Relaxed structures: Cu2ZnGeTe4

In Cu2ZnGeTe4, one Cu atom in 10 was replaced by Ca, Pd or Pt. All runs used one cell of 40 atoms, in which the atoms and the lattice relaxed.

Ca substituting for Cu in Cu2ZnGeTe4 (I-42m), 1 in 10, relaxed in r2SCAN (our DFT code):
{"group": "I-4", "cell": {"a": 13.594, "c": 12.187}, "sites": [["Ca", "2c", 0, 0.5, 0.25], ["Cu", "2d", 0, 0.5, 0.75], ["Cu", "8g", 0.0959, 0.8027, 0.2465], ["Cu", "8g", 0.1021, 0.8009, 0.7503], ["Ge", "2a", 0, 0, 0], ["Ge", "8g", 0.104, 0.2954, 0.5095], ["Te", "8g", 0.048, 0.1463, 0.638], ["Te", "8g", 0.0508, 0.6504, 0.8631], ["Te", "8g", 0.0525, 0.1511, 0.1285], ["Te", "8g", 0.0564, 0.6695, 0.3921], ["Te", "8g", 0.2458, 0.7462, 0.1374], ["Zn", "2b", 0, 0, 0.5], ["Zn", "8g", 0.1006, 0.2931, 0.9872]]}

Ca substituting for Cu in Cu2ZnGeTe4 (I-42m), 1 in 10, relaxed in PBEsol (our DFT code):
{"group": "I-4", "cell": {"a": 13.493, "c": 12.061}, "sites": [["Ca", "2c", 0, 0.5, 0.25], ["Cu", "2d", 0, 0.5, 0.75], ["Cu", "8g", 0.0956, 0.8019, 0.2465], ["Cu", "8g", 0.1021, 0.801, 0.7499], ["Ge", "2a", 0, 0, 0], ["Ge", "8g", 0.1045, 0.295, 0.5097], ["Te", "8g", 0.0481, 0.1453, 0.6397], ["Te", "8g", 0.0505, 0.6507, 0.8616], ["Te", "8g", 0.0529, 0.1519, 0.13], ["Te", "8g", 0.0572, 0.6698, 0.3919], ["Te", "8g", 0.2461, 0.7472, 0.1388], ["Zn", "2b", 0, 0, 0.5], ["Zn", "8g", 0.1002, 0.2931, 0.9872]]}

Ca substituting for Cu in Cu2ZnGeTe4 (I-42m), 1 in 10, relaxed in HSE06 (VASP):
{"group": "I-4", "cell": {"a": 13.593, "c": 12.23}, "sites": [["Ca", "2c", 0, 0.5, 0.25], ["Cu", "2d", 0, 0.5, 0.75], ["Cu", "8g", 0.0959, 0.8012, 0.2453], ["Cu", "8g", 0.1015, 0.8015, 0.7491], ["Ge", "2a", 0, 0, 0], ["Ge", "8g", 0.1039, 0.2958, 0.51], ["Te", "8g", 0.0502, 0.148, 0.6363], ["Te", "8g", 0.0518, 0.1488, 0.1268], ["Te", "8g", 0.0533, 0.6501, 0.8643], ["Te", "8g", 0.0544, 0.6687, 0.3935], ["Te", "8g", 0.2432, 0.2543, 0.3656], ["Zn", "2b", 0, 0, 0.5], ["Zn", "8g", 0.0999, 0.2925, 0.9868]]}

Pd substituting for Cu in Cu2ZnGeTe4 (I-42m), 1 in 10, relaxed in r2SCAN (our DFT code):
{"group": "I-4", "cell": {"a": 13.492, "c": 12.002}, "sites": [["Cu", "2d", 0, 0.5, 0.75], ["Cu", "8g", 0.099, 0.8003, 0.2494], ["Cu", "8g", 0.1005, 0.8002, 0.7506], ["Ge", "2a", 0, 0, 0], ["Ge", "8g", 0.0988, 0.2988, 0.501], ["Pd", "2c", 0, 0.5, 0.25], ["Te", "8g", 0.0496, 0.1492, 0.6341], ["Te", "8g", 0.0505, 0.1504, 0.1316], ["Te", "8g", 0.0509, 0.6496, 0.8673], ["Te", "8g", 0.0513, 0.6526, 0.3695], ["Te", "8g", 0.2484, 0.251, 0.3668], ["Zn", "2b", 0, 0, 0.5], ["Zn", "8g", 0.1006, 0.3002, 0.9979]]}

Pd substituting for Cu in Cu2ZnGeTe4 (I-42m), 1 in 10, relaxed in PBEsol (our DFT code):
{"group": "I-4", "cell": {"a": 13.422, "c": 11.872}, "sites": [["Cu", "2d", 0, 0.5, 0.75], ["Cu", "8g", 0.0993, 0.8003, 0.2491], ["Cu", "8g", 0.1003, 0.8004, 0.7505], ["Ge", "2a", 0, 0, 0], ["Ge", "8g", 0.0991, 0.299, 0.5009], ["Pd", "2c", 0, 0.5, 0.25], ["Te", "8g", 0.0494, 0.1483, 0.6352], ["Te", "8g", 0.0498, 0.65, 0.8658], ["Te", "8g", 0.0508, 0.1515, 0.1332], ["Te", "8g", 0.0527, 0.6524, 0.368], ["Te", "8g", 0.2495, 0.7496, 0.1345], ["Zn", "2b", 0, 0, 0.5], ["Zn", "8g", 0.1001, 0.2999, 0.9978]]}

Pt substituting for Cu in Cu2ZnGeTe4 (I-42m), 1 in 10, relaxed in r2SCAN (our DFT code):
{"group": "I-4", "cell": {"a": 13.506, "c": 11.996}, "sites": [["Cu", "2d", 0, 0.5, 0.75], ["Cu", "8g", 0.0995, 0.8, 0.2486], ["Cu", "8g", 0.0999, 0.8004, 0.7503], ["Ge", "2a", 0, 0, 0], ["Ge", "8g", 0.0991, 0.2992, 0.5006], ["Pt", "2c", 0, 0.5, 0.25], ["Te", "8g", 0.0502, 0.149, 0.6337], ["Te", "8g", 0.0505, 0.1505, 0.1322], ["Te", "8g", 0.0505, 0.6497, 0.8673], ["Te", "8g", 0.0523, 0.6516, 0.3678], ["Te", "8g", 0.249, 0.2502, 0.3672], ["Zn", "2b", 0, 0, 0.5], ["Zn", "8g", 0.0995, 0.2994, 0.9982]]}

Pt substituting for Cu in Cu2ZnGeTe4 (I-42m), 1 in 10, relaxed in PBEsol (our DFT code):
{"group": "I-4", "cell": {"a": 13.426, "c": 11.874}, "sites": [["Cu", "2d", 0, 0.5, 0.75], ["Cu", "8g", 0.0995, 0.8004, 0.2483], ["Cu", "8g", 0.1, 0.8004, 0.7503], ["Ge", "2a", 0, 0, 0], ["Ge", "8g", 0.0989, 0.2992, 0.5007], ["Pt", "2c", 0, 0.5, 0.25], ["Te", "8g", 0.0497, 0.1482, 0.635], ["Te", "8g", 0.0498, 0.65, 0.8659], ["Te", "8g", 0.0509, 0.1513, 0.1334], ["Te", "8g", 0.0535, 0.6519, 0.367], ["Te", "8g", 0.2495, 0.2501, 0.3658], ["Zn", "2b", 0, 0, 0.5], ["Zn", "8g", 0.0996, 0.2992, 0.9977]]}

Pt substituting for Cu in Cu2ZnGeTe4 (I-42m), 1 in 10, relaxed in r2SCAN+SOC (our DFT code):
{"group": "I-4", "cell": {"a": 13.503, "c": 12.015}, "sites": [["Cu", "2d", 0, 0.5, 0.75], ["Cu", "8g", 0.0995, 0.8, 0.2484], ["Cu", "8g", 0.0999, 0.8005, 0.7503], ["Ge", "2a", 0, 0, 0], ["Ge", "8g", 0.0989, 0.2992, 0.5006], ["Pt", "2c", 0, 0.5, 0.25], ["Te", "8g", 0.0502, 0.1489, 0.6336], ["Te", "8g", 0.0505, 0.1504, 0.132], ["Te", "8g", 0.0506, 0.6497, 0.8673], ["Te", "8g", 0.0523, 0.6515, 0.3677], ["Te", "8g", 0.2488, 0.2502, 0.3673], ["Zn", "2b", 0, 0, 0.5], ["Zn", "8g", 0.0996, 0.2995, 0.9981]]}
